IrRuGeSi (Pmn21)

This crystal was built from IrPtGeSi (Pmn21; itself made from PtSi by substitution) by replacing Pt by Ru.

Method
We optimised the atoms and lattice with plane-wave PBEsol in VASP, keeping the symmetry. For comparison we relaxed it with the machine-learned potential PET-OMat-S.

Computing times, on virtual CPUs of a shared server
Method | k-points | One run
PBEsol (VASP) | 11×7×7 | 2.1 min on 2 CPUs
r2SCAN (VASP) | 11×7×7 | 3.6 min on 6 CPUs
PET-OMat-S | n/a | under 1 s on 1 CPU
One run is the wall time to compute the 8-atom cell from scratch, at fixed geometry with those k-points, plus any analysis of its bands, orbitals and charges, which differs between methods.

The cell's proportions changed by 27% as it relaxed. The density of states is a broadened average over interpolated bands, and can be 20% or more from the value at the Fermi level itself.

Structure
{"space_group": "Pmn21 (No. 31)", "abc_angstrom": [3.006, 5.815, 6.447], "angles": [90, 90, 90], "sites": [["Si", "2a", 0, 0.9362, 0.4462], ["Ge", "2a", 0, 0.4438, 0.051], ["Ir", "2a", 0, 0.7682, 0.7994], ["Ru", "2a", 0, 0.2515, 0.7035]]}

Stability
At 0 K, PET-OMat-S finds no imaginary vibration in a supercell of 16 atoms.

Properties
Formation energy (eV/atom): PBEsol gives −0.500, PET-OMat-S gives −0.440
Volume per atom (Å³): PBEsol gives 14.08, PET-OMat-S gives 14.60
Bulk modulus (GPa): PET-OMat-S gives 200
Density of states at E_F (states/eV per atom): PBEsol gives 0.31

It has no band gap in PBEsol, and the states at the Fermi level are mainly Ru d and Ir d.